Relaxed structures: K4RhO5

One point defect at a time was put into K4RhO5: O vacancy (site 1 of 2); Rh interstitial; Cu interstitial. The perfect cell has 30 atoms. Its lattice was held, and the atoms relaxed.

K4RhO5 (I4), spin-polarized, relaxed in r2SCAN:
{"group": "I4", "cell": {"a": 8.052, "c": 5.361}, "sites": [["K", "8c", 0.1006, 0.2975, 0.0006], ["O", "2a", 0, 0, 0.111], ["O", "8c", 0.072, 0.2237, 0.5052], ["Rh", "2a", 0, 0, 0.4531]]}

A neutral O vacancy (site 1 of 2) in K4RhO5 (I4), 30-atom cell, spin-polarized, relaxed in r2SCAN:
{"group": "I4", "cell": {"a": 8.052, "c": 16.084}, "sites": [["K", "8c", 0.1001, 0.2952, 0.33], ["K", "8c", 0.1002, 0.2988, 0.6669], ["K", "8c", 0.1063, 0.2968, 0.002], ["O", "2a", 0, 0, 0.3707], ["O", "2a", 0, 0, 0.7052], ["O", "8c", 0.0698, 0.2249, 0.5012], ["O", "8c", 0.0709, 0.2234, 0.8383], ["O", "8c", 0.0734, 0.2269, 0.1638], ["Rh", "2a", 0, 0, 0.1628], ["Rh", "2a", 0, 0, 0.4843], ["Rh", "2a", 0, 0, 0.819]]}

A neutral O vacancy (site 1 of 2) in K4RhO5 (I4), 30-atom cell, spin-polarized, relaxed in PBEsol:
{"group": "I4", "cell": {"a": 8.026, "c": 16.006}, "sites": [["K", "8c", 0.1037, 0.2938, 0.3305], ["K", "8c", 0.1038, 0.2973, 0.667], ["K", "8c", 0.1098, 0.2963, 0.0017], ["O", "2a", 0, 0, 0.3702], ["O", "2a", 0, 0, 0.7045], ["O", "8c", 0.0691, 0.2259, 0.5014], ["O", "8c", 0.07, 0.2245, 0.8382], ["O", "8c", 0.072, 0.2271, 0.1637], ["Rh", "2a", 0, 0, 0.1627], ["Rh", "2a", 0, 0, 0.4844], ["Rh", "2a", 0, 0, 0.8188]]}

A neutral Cu interstitial in K4RhO5 (I4), 30-atom cell, spin-polarized, relaxed in r2SCAN:
31
Lattice="-8.052 0 0 0 8.052 0 4.026 -4.026 -8.0422" pbc="T T T"
K -1.761 -3.19 -8.015
O 0.497 -1.842 -8.02
Rh -0.061 -0.027 -7.808
K -4.016 1.615 -7.613
O -0.029 0.023 -5.966
O -4.607 -2.188 -5.477
K -2.36 -0.79 -5.478
O 2.219 3.486 -5.459
K -0.893 2.4 -5.385
K 2.234 0.892 -5.25
O -2.245 4.623 -5.321
K 0.818 -2.338 -5.192
O -3.499 2.232 -5.172
Rh -4.054 4.073 -5.076
O -4.092 4.194 -3.243
K -4.273 -1.273 -3.121
O -1.737 -0.609 -2.811
O -6.233 0.511 -2.687
O -0.57 1.864 -2.652
K -6.423 3.187 -2.676
K -3.139 1.763 -2.62
K -1.567 4.772 -2.649
Rh 0.006 0.029 -2.42
O 0.679 6.072 -2.404
Cu -6.01 5.913 -1.261
O -0.097 -0.022 -0.55
O -4.699 5.911 -0.056
K -0.864 2.396 -0.01
O -5.913 3.526 -0.036
O -2.323 4.643 -0.026
K -2.573 7.452 -0.05

A neutral Cu interstitial in K4RhO5 (I4), 30-atom cell, spin-polarized, relaxed in PBEsol:
31
Lattice="-8.0265 0 0 0 8.0265 0 4.0132 -4.0132 -8.0028" pbc="T T T"
K -1.751 -3.172 -7.971
O 0.503 -1.843 -7.994
Rh -0.061 -0.03 -7.775
K -3.976 1.59 -7.559
O -0.032 0.025 -5.937
O -4.579 -2.168 -5.46
K -2.329 -0.833 -5.458
K -0.94 2.373 -5.372
O 2.198 3.491 -5.431
O -2.227 4.592 -5.294
K 0.855 -2.319 -5.197
K 2.199 0.932 -5.212
O -3.509 2.209 -5.133
Rh -4.045 4.06 -5.045
O -4.079 4.192 -3.213
K -4.266 -1.261 -3.131
O -1.745 -0.598 -2.778
O -6.21 0.513 -2.653
O -0.554 1.845 -2.653
K -6.391 3.177 -2.656
K -3.118 1.774 -2.612
K -1.575 4.793 -2.643
Rh 0.005 0.028 -2.384
O 0.665 6.087 -2.404
Cu -5.985 5.908 -1.272
O -0.096 -0.03 -0.531
O -4.678 5.889 -0.063
K -0.885 2.374 -0.006
O -5.901 3.507 -0.035
O -2.298 4.62 -0.032
K -2.563 7.388 -0.041
